Relaxed structures: DyAl3B4O12

One point defect at a time was put into DyAl3B4O12: O vacancy (site 1 of 3); O interstitial. The perfect cell has 40 atoms. Its lattice was held, and the atoms relaxed.

DyAl3B4O12 (R32), spin-polarized, relaxed in PBEsol (VASP):
{"group": "R32", "cell": {"a": 9.312, "c": 7.21}, "sites": [["Al", "9d", 0, 0.5557, 0], ["B", "3b", 0, 0, 0.5], ["B", "9e", 0, 0.4435, 0.5], ["Dy", "3a", 0, 0, 0], ["O", "9e", 0, 0.592, 0.5], ["O", "9e", 0, 0.851, 0.5], ["O", "18f", 0.0328, 0.2165, 0.1886]]}

DyAl3B4O12 (R32), spin-polarized, relaxed in PBEsol+U (our DFT code):
{"group": "R32", "cell": {"a": 9.306, "c": 7.224}, "sites": [["Al", "9d", 0, 0.5556, 0], ["B", "3b", 0, 0, 0.5], ["B", "9e", 0, 0.4433, 0.5], ["Dy", "3a", 0, 0, 0], ["O", "9e", 0, 0.5917, 0.5], ["O", "9e", 0, 0.8511, 0.5], ["O", "18f", 0.0331, 0.2169, 0.1882]]}

DyAl3B4O12 (R32), spin-polarized, relaxed in r2SCAN (our DFT code):
{"group": "R32", "cell": {"a": 9.291, "c": 7.231}, "sites": [["Al", "9d", 0, 0.5559, 0], ["B", "3b", 0, 0, 0.5], ["B", "9e", 0, 0.443, 0.5], ["Dy", "3a", 0, 0, 0], ["O", "9e", 0, 0.5913, 0.5], ["O", "9e", 0, 0.8512, 0.5], ["O", "18f", 0.0332, 0.2175, 0.1886]]}

A neutral O vacancy (site 1 of 3) in DyAl3B4O12 (R32), 40-atom cell, spin-polarized, relaxed in PBEsol (VASP):
39
Lattice="-4.6562 -2.6883 4.8064 0 -5.3765 -4.8064 4.6562 -2.6883 4.8064" pbc="T T T"
O 0.665 -6.572 -1.209
O -1.457 -5.377 -1.202
B -0.041 -5.377 -1.202
O 0.665 -4.181 -1.194
Al 0.494 -8.058 -0.004
Dy -4.624 -8.033 -0.001
Al -2.576 -4.456 0.049
O -0.732 -7.096 0.997
O 1.876 -5.107 1.03
O -2.823 -5.999 1.136
O -1.156 -3.896 1.06
B -2.081 -7.177 1.172
B 2.575 -6.264 1.232
B -0.514 -2.688 1.202
O 0.867 -2.688 1.202
O 1.833 -7.442 1.267
O -1.156 -1.481 1.343
O -2.781 -8.334 1.373
O 3.924 -6.346 1.407
Al 2.08 -8.985 2.354
Al -4.162 -5.384 2.407
Dy 0.032 -5.408 2.404
Al 2.082 -1.786 2.41
O -1.095 -9.245 3.425
O 3.951 -4.434 3.447
O -2.788 -2.416 3.424
B -0.419 -8.065 3.605
O -2.745 -4.79 3.574
B 2.597 -4.484 3.626
B -2.059 -3.581 3.583
O 1.912 -3.275 3.635
O -1.095 -6.885 3.785
O 1.868 -5.649 3.786
O -0.705 -3.63 3.762
Al -2.575 -6.279 4.799
O 0.692 -6.578 6.017
O -1.386 -5.377 6.008
B -0.004 -5.377 6.008
O 0.692 -4.175 5.998

A neutral O vacancy (site 1 of 3) in DyAl3B4O12 (R32), 40-atom cell, spin-polarized, relaxed in r2SCAN (VASP):
39
Lattice="-4.6458 -2.6822 4.8169 0 -5.3645 -4.8169 4.6458 -2.6822 4.8169" pbc="T T T"
O 0.67 -6.555 -1.21
O -1.448 -5.364 -1.204
B -0.037 -5.364 -1.204
O 0.67 -4.174 -1.199
Al -2.594 -4.461 0.031
O -0.728 -7.095 0.997
O 1.87 -5.088 1.045
O -1.171 -3.882 1.046
O 1.847 -7.423 1.249
B -2.075 -7.17 1.177
B 2.571 -6.241 1.232
O -2.799 -5.988 1.16
B -0.526 -2.682 1.204
O 0.854 -2.682 1.204
O -2.776 -8.324 1.364
O 3.918 -6.317 1.412
O -1.171 -1.482 1.362
Al 2.051 -8.95 2.378
Al -4.141 -5.371 2.418
Dy -0.003 -5.409 2.408
Al 2.08 -1.78 2.416
O -1.087 -9.217 3.44
O -2.794 -2.412 3.444
O 3.945 -4.442 3.467
B -0.358 -8.047 3.613
O -2.723 -4.781 3.581
B 2.591 -4.48 3.631
B -2.055 -3.566 3.594
O 1.923 -3.266 3.644
O -1.087 -6.876 3.785
O 1.852 -5.634 3.782
O -0.7 -3.604 3.758
Dy -0.003 -10.685 4.817
Al -2.566 -6.266 4.81
Al 0.505 -2.676 4.807
O 0.69 -6.563 6.038
O -1.383 -5.364 6.021
B -0.004 -5.364 6.021
O 0.69 -4.166 6.004
